Relaxed structures: Fe3GaCd2

In Fe3GaCd2, every Ga atom was replaced by Zn, In, Sn or Tl. Each began in the structure of Fe3GaCd2, and the atoms and the lattice relaxed within its symmetry.

Fe3GaCd2 (P4/mmm), spin-polarized, relaxed in PBEsol (VASP):
{"group": "P4/mmm", "cell": {"a": 2.717, "c": 11.578}, "sites": [["Cd", "2h", 0.5, 0.5, 0.1768], ["Fe", "1a", 0, 0, 0], ["Fe", "2g", 0, 0, 0.355], ["Ga", "1d", 0.5, 0.5, 0.5]]}

Fe3GaCd2 (P4/mmm), spin-polarized, relaxed in LDA (our DFT code) (doubtful: it relaxed to a cell whose proportions differ from the given one's by over 8%):
{"group": "P4/mmm", "cell": {"a": 2.763, "c": 10.592}, "sites": [["Cd", "2h", 0.5, 0.5, 0.1816], ["Fe", "1a", 0, 0, 0], ["Fe", "2g", 0, 0, 0.363], ["Ga", "1d", 0.5, 0.5, 0.5]]}

Fe3GaCd2 (P4/mmm), spin-polarized, relaxed in r2SCAN (our DFT code):
{"group": "P4/mmm", "cell": {"a": 2.739, "c": 12.028}, "sites": [["Cd", "2h", 0.5, 0.5, 0.1763], ["Fe", "1a", 0, 0, 0], ["Fe", "2g", 0, 0, 0.3535], ["Ga", "1d", 0.5, 0.5, 0.5]]}

Fe3ZnCd2 (P4/mmm), spin-polarized, relaxed in LDA (our DFT code):
{"group": "P4/mmm", "cell": {"a": 2.675, "c": 11.346}, "sites": [["Cd", "2h", 0.5, 0.5, 0.177], ["Fe", "1a", 0, 0, 0], ["Fe", "2g", 0, 0, 0.3547], ["Zn", "1d", 0.5, 0.5, 0.5]]}

Fe3ZnCd2 (P4/mmm), spin-polarized, relaxed in r2SCAN (our DFT code):
{"group": "P4/mmm", "cell": {"a": 2.723, "c": 12.054}, "sites": [["Cd", "2h", 0.5, 0.5, 0.1764], ["Fe", "1a", 0, 0, 0], ["Fe", "2g", 0, 0, 0.3537], ["Zn", "1d", 0.5, 0.5, 0.5]]}

Fe3InCd2 (P4/mmm), spin-polarized, unstable to distortion according to a learned potential, relaxed in LDA (our DFT code):
{"group": "P4/mmm", "cell": {"a": 2.753, "c": 11.64}, "sites": [["Cd", "2h", 0.5, 0.5, 0.1669], ["Fe", "1a", 0, 0, 0], ["Fe", "2g", 0, 0, 0.334], ["In", "1d", 0.5, 0.5, 0.5]]}

Fe3InCd2 (P4/mmm), spin-polarized, unstable to distortion according to a learned potential, relaxed in r2SCAN (our DFT code):
{"group": "P4/mmm", "cell": {"a": 2.815, "c": 12.356}, "sites": [["Cd", "2h", 0.5, 0.5, 0.1663], ["Fe", "1a", 0, 0, 0], ["Fe", "2g", 0, 0, 0.3326], ["In", "1d", 0.5, 0.5, 0.5]]}

Fe3SnCd2 (P4/mmm), spin-polarized, unstable to distortion according to a learned potential, relaxed in LDA (our DFT code) (doubtful: it relaxed to a cell whose proportions differ from the given one's by over 8%):
{"group": "P4/mmm", "cell": {"a": 3.076, "c": 9.17}, "sites": [["Cd", "2h", 0.5, 0.5, 0.1688], ["Fe", "1a", 0, 0, 0], ["Fe", "2g", 0, 0, 0.3458], ["Sn", "1d", 0.5, 0.5, 0.5]]}

Fe3TlCd2 (P4/mmm), spin-polarized, unstable to distortion according to a learned potential, relaxed in LDA (our DFT code):
{"group": "P4/mmm", "cell": {"a": 2.812, "c": 11.511}, "sites": [["Cd", "2h", 0.5, 0.5, 0.1634], ["Fe", "1a", 0, 0, 0], ["Fe", "2g", 0, 0, 0.3276], ["Tl", "1d", 0.5, 0.5, 0.5]]}

Fe3TlCd2 (P4/mmm), spin-polarized, unstable to distortion according to a learned potential, relaxed in r2SCAN (our DFT code):
{"group": "P4/mmm", "cell": {"a": 2.855, "c": 12.402}, "sites": [["Cd", "2h", 0.5, 0.5, 0.1628], ["Fe", "1a", 0, 0, 0], ["Fe", "2g", 0, 0, 0.3261], ["Tl", "1d", 0.5, 0.5, 0.5]]}

Fe3SnCd2 (P4/mmm), held on the lattice of Fe3GaCd2, spin-polarized, relaxed in PBEsol (VASP) (doubtful):
{"group": "P4/mmm", "cell": {"a": 2.716, "c": 11.591}, "sites": [["Cd", "2h", 0.5, 0.5, 0.1679], ["Fe", "1a", 0, 0, 0], ["Fe", "2g", 0, 0, 0.3368], ["Sn", "1d", 0.5, 0.5, 0.5]]}

Fe3SnCd2 (P4/mmm), held on the lattice of Fe3GaCd2, spin-polarized, relaxed in LDA (our DFT code) (doubtful):
{"group": "P4/mmm", "cell": {"a": 2.762, "c": 10.594}, "sites": [["Cd", "2h", 0.5, 0.5, 0.1712], ["Fe", "1a", 0, 0, 0], ["Fe", "2g", 0, 0, 0.3418], ["Sn", "1d", 0.5, 0.5, 0.5]]}

Fe3SnCd2 (P4/mmm), held on the lattice of Fe3GaCd2, spin-polarized, relaxed in r2SCAN (our DFT code):
{"group": "P4/mmm", "cell": {"a": 2.739, "c": 12.028}, "sites": [["Cd", "2h", 0.5, 0.5, 0.1663], ["Fe", "1a", 0, 0, 0], ["Fe", "2g", 0, 0, 0.3331], ["Sn", "1d", 0.5, 0.5, 0.5]]}
